Hf2ZrSe2Te4 (P3m1)

The starting structure is that of HfTe2 (P-3m1), with 1/3 of the Hf replaced by Zr and 1/3 of the Te replaced by Se in one ordered arrangement.

Method
The geometry is from r2SCAN+D3(BJ) (our DFT code, 500 eV cutoff) under symmetry constraints. Values from the hybrid HSE06+D3(BJ) (our DFT code) and rVV10 (our DFT code) follow a separate relaxation.

Computing times, on virtual CPUs of a shared AMD EPYC server
Method | k-points | One run
r2SCAN+D3(BJ) (our DFT code) | 9×9×2 | 1.7 min on 1 CPU
rVV10 (our DFT code) | 9×9×2 | 56 s on 1 CPU
r2SCAN (our DFT code) | 9×9×2 | 60 s on 1 CPU
mBEEF (VASP) | 9×9×2 | not given
HSE06+D3(BJ) (our DFT code) | 9×9×2 | 2 min on 8 CPUs
One run is the wall time to compute the 9-atom cell from scratch, at fixed geometry with those k-points, plus any analysis of its bands, orbitals and charges, which differs between methods.

HSE06+D3(BJ) (our DFT code): In tests on layered crystals, this functional made a layer's own lattice about 1% too small, and put the layers about 3% too close. HSE06+D3(BJ) tends to make a metal's bands too wide and its moments too large, so a GGA is often nearer to measurement. The density of states is a broadened average over interpolated bands, and can be 20% or more from the value at the Fermi level itself.

Properties
Property | Method and value
Formation energy (eV/atom) | r2SCAN+D3(BJ) gives −1.185, HSE06+D3(BJ) gives −1.174, rVV10 gives −0.946
Volume per atom (Å³) | r2SCAN+D3(BJ) gives 29.03, HSE06+D3(BJ) gives 26.72, rVV10 gives 29.58
Bulk modulus (GPa) | HSE06+D3(BJ) gives 37, rVV10 gives 30
Density of states at E_F (states/eV per atom) | r2SCAN+D3(BJ) gives 0.15, HSE06+D3(BJ) gives 0.14, rVV10 gives 0.24

It has no band gap in r2SCAN+D3(BJ), and the states at the Fermi level are mainly Hf d and Zr d. It has none in HSE06+D3(BJ) either.

Stability
At 0 K, r2SCAN+D3(BJ) finds no imaginary vibration at the zone centre.

Structure
data_Hf2ZrSe2Te4
_symmetry_space_group_name_H-M 'P3m1'
_symmetry_Int_Tables_number 156
_cell_length_a 3.907
_cell_length_b 3.907
_cell_length_c 19.771
_cell_angle_alpha 90
_cell_angle_beta 90
_cell_angle_gamma 120
loop_
_atom_site_label
_atom_site_fract_x
_atom_site_fract_y
_atom_site_fract_z
Se1 0.3333 0.6667 0.0836
Se2 0.6667 0.3333 0.5846
Zr1 0 0 0.0095
Te1 0.6667 0.3333 0.2434
Te2 0.3333 0.6667 0.4227
Te3 0.3333 0.6667 0.7491
Te4 0.6667 0.3333 0.9164
Hf1 0 0 0.333
Hf2 0 0 0.6577